Relaxed structures: InAlN2

Films of InAlN2 with (11-20) faces were cut to different thicknesses. Each has the bulk's composition, and bare surfaces. Indices refer to the conventional cell of the ordered crystal (P3m1). The in-plane lattice was held at the bulk's, and all atoms relaxed.

The (11-20) surface of InAlN2 (P3m1), 5.0 Å film, relaxed in PBEsol (GPAW):
12
Lattice="5.4456 0 0 0 5.7298 0 0 0 16.3072" pbc="T T F"
N 3.579 4.847 6.359
In 2.642 3.012 6.52
N 0.59 2.873 6.62
Al 5.319 4.548 6.775
In 2.754 0.005 8.154
Al 0.022 1.879 8.154
N 3.562 1.944 8.154
N 0.553 5.719 8.154
Al 5.319 4.548 9.533
N 0.59 2.873 9.687
In 2.642 3.012 9.787
N 3.579 4.847 9.949

The (11-20) surface of InAlN2 (P3m1), 6.6 Å film, relaxed in PBEsol (GPAW):
16
Lattice="5.4456 0 0 0 5.7298 0 0 0 17.9608" pbc="T T F"
N 3.591 4.836 6.321
In 2.653 3.012 6.536
N 0.611 2.903 6.699
Al 5.299 4.55 6.862
In 2.713 0.001 8.042
N 3.549 1.932 8.132
Al 5.445 1.87 8.126
N 0.536 5.724 8.168
N 0.536 2.859 9.793
Al 5.445 4.735 9.835
N 3.549 4.797 9.829
In 2.713 2.866 9.919
Al 5.299 1.686 11.099
N 0.611 0.038 11.262
In 2.653 0.147 11.424
N 3.591 1.971 11.639

The (11-20) surface of InAlN2 (P3m1), 8.3 Å film, relaxed in PBEsol (GPAW):
20
Lattice="5.4456 0 0 0 5.7298 0 0 0 19.6145" pbc="T T F"
N 3.604 4.843 6.304
In 2.657 3.021 6.493
N 0.622 2.908 6.727
Al 5.301 4.551 6.878
In 2.715 5.726 8.034
N 3.55 1.924 8.077
N 0.536 -0.001 8.205
Al 5.441 1.882 8.171
N 0.504 2.838 9.807
In 2.69 2.847 9.807
Al 5.42 4.745 9.807
N 3.523 4.799 9.807
N 0.536 -0.001 11.409
Al 5.441 1.882 11.444
N 3.55 1.924 11.537
In 2.715 5.726 11.581
Al 5.301 4.551 12.736
N 0.622 2.908 12.888
In 2.657 3.021 13.122
N 3.604 4.843 13.31

The (11-20) surface of InAlN2 (P3m1), 9.9 Å film, relaxed in PBEsol (GPAW):
24
Lattice="5.4456 0 0 0 5.7298 0 0 0 21.2681" pbc="T T F"
N 3.619 4.844 6.286
In 2.669 3.024 6.487
N 0.639 2.918 6.765
Al 5.304 4.556 6.9
In 2.707 0.003 7.999
N 3.556 1.923 8.068
N 0.536 0.003 8.225
Al 5.444 1.881 8.191
N 0.506 2.848 9.845
In 2.688 2.842 9.796
N 3.519 4.785 9.754
Al 5.409 4.75 9.848
Al 5.409 1.885 11.42
N 0.506 5.713 11.423
N 3.519 1.921 11.514
In 2.688 5.707 11.472
N 0.536 2.868 13.043
Al 5.444 4.746 13.077
N 3.556 4.788 13.2
In 2.707 2.868 13.269
Al 5.304 1.691 14.368
N 0.639 0.053 14.503
In 2.669 0.16 14.781
N 3.619 1.979 14.982
